Relaxed structures: Hf6CoGa2

The amount of Mo in Hf6CoGa2 was varied, by putting it in place of one Hf atom (13-fold site) in cells of 27, 18 and 9 atoms. In each cell the atoms and the lattice relaxed.

Mo substituting for Hf (13-fold site) in Hf6CoGa2 (P-62m), 5.56% Mo, relaxed in r2SCAN:
{"group": "Amm2", "cell": {"a": 9.922, "b": 13.298, "c": 7.687}, "sites": [["Co", "2a", 0, 0, 0.9927], ["Co", "4c", 0.33, 0, 0.9997], ["Ga", "4e", 0.5, 0.1682, 0.5009], ["Ga", "8f", 0.1627, 0.1637, 0.4989], ["Hf", "2b", 0.5, 0, 0.7506], ["Hf", "4c", 0.1667, 0, 0.7443], ["Hf", "4c", 0.3383, 0, 0.4015], ["Hf", "4d", 0, 0.2007, 0.8006], ["Hf", "4e", 0.5, 0.1237, 0.1236], ["Hf", "8f", 0.1637, 0.1227, 0.129], ["Hf", "8f", 0.3305, 0.2009, 0.8], ["Mo", "2a", 0, 0, 0.404]]}

Mo substituting for Hf (13-fold site) in Hf6CoGa2 (P-62m), 5.56% Mo, relaxed in PBEsol:
{"group": "Amm2", "cell": {"a": 9.812, "b": 13.204, "c": 7.636}, "sites": [["Co", "2a", 0, 0, 0.9939], ["Co", "4c", 0.3308, 0, 0.9992], ["Ga", "4e", 0.5, 0.1682, 0.5009], ["Ga", "8f", 0.1621, 0.1637, 0.4987], ["Hf", "2b", 0.5, 0, 0.7483], ["Hf", "4c", 0.1668, 0, 0.7437], ["Hf", "4c", 0.3377, 0, 0.4014], ["Hf", "4d", 0, 0.2004, 0.8005], ["Hf", "4e", 0.5, 0.1248, 0.1249], ["Hf", "8f", 0.1643, 0.1237, 0.1293], ["Hf", "8f", 0.3301, 0.2009, 0.7998], ["Mo", "2a", 0, 0, 0.4048]]}

Mo substituting for Hf (13-fold site) in Hf6CoGa2 (P-62m), 8.33% Mo, relaxed in r2SCAN:
{"group": "Amm2", "cell": {"a": 6.594, "b": 13.284, "c": 7.661}, "sites": [["Co", "2a", 0, 0, 0.9916], ["Co", "2b", 0.5, 0, 0.0054], ["Ga", "8f", 0.2445, 0.1648, 0.4988], ["Hf", "2b", 0.5, 0, 0.3999], ["Hf", "4c", 0.2475, 0, 0.7453], ["Hf", "4d", 0, 0.2002, 0.7999], ["Hf", "4e", 0.5, 0.2012, 0.7998], ["Hf", "8f", 0.2475, 0.1234, 0.1275], ["Mo", "2a", 0, 0, 0.4077]]}

Mo substituting for Hf (13-fold site) in Hf6CoGa2 (P-62m), 8.33% Mo, relaxed in PBEsol:
{"group": "Amm2", "cell": {"a": 6.523, "b": 13.177, "c": 7.615}, "sites": [["Co", "2a", 0, 0, 0.0072], ["Co", "2b", 0.5, 0, 0.9971], ["Ga", "8f", 0.2436, 0.1647, 0.5013], ["Hf", "2b", 0.5, 0, 0.5998], ["Hf", "4c", 0.2478, 0, 0.2558], ["Hf", "4d", 0, 0.1997, 0.1998], ["Hf", "4e", 0.5, 0.2014, 0.2004], ["Hf", "8f", 0.2486, 0.1243, 0.8716], ["Mo", "2a", 0, 0, 0.5922]]}

Mo substituting for Hf (13-fold site) in Hf6CoGa2 (P-62m), 16.7% Mo, relaxed in r2SCAN:
9
Lattice="0 0 -3.3438 3.7655 -6.522 0 -3.7523 -6.5144 0" pbc="T T T"
Ga -0.047 -8.703 -1.672
Hf -1.891 -6.608 -1.672
Hf 2.764 -4.787 -1.672
Ga 0.043 -4.303 -1.672
Hf -0.849 -1.659 -1.672
Hf 0.749 -6.537 0
Co 3.727 -6.456 0
Hf -2.231 -3.91 0
Mo 1.541 -2.669 0

Mo substituting for Hf (13-fold site) in Hf6CoGa2 (P-62m), 16.7% Mo, relaxed in PBEsol:
9
Lattice="0 0 -3.3114 3.742 -6.4813 0 -3.7234 -6.4706 0" pbc="T T T"
Ga -0.047 -8.647 -1.656
Hf -1.863 -6.553 -1.656
Hf 2.751 -4.765 -1.656
Ga 0.047 -4.272 -1.656
Hf -0.859 -1.653 -1.656
Hf 0.742 -6.492 0
Co 3.711 -6.427 0
Hf -2.214 -3.878 0
Mo 1.53 -2.65 0
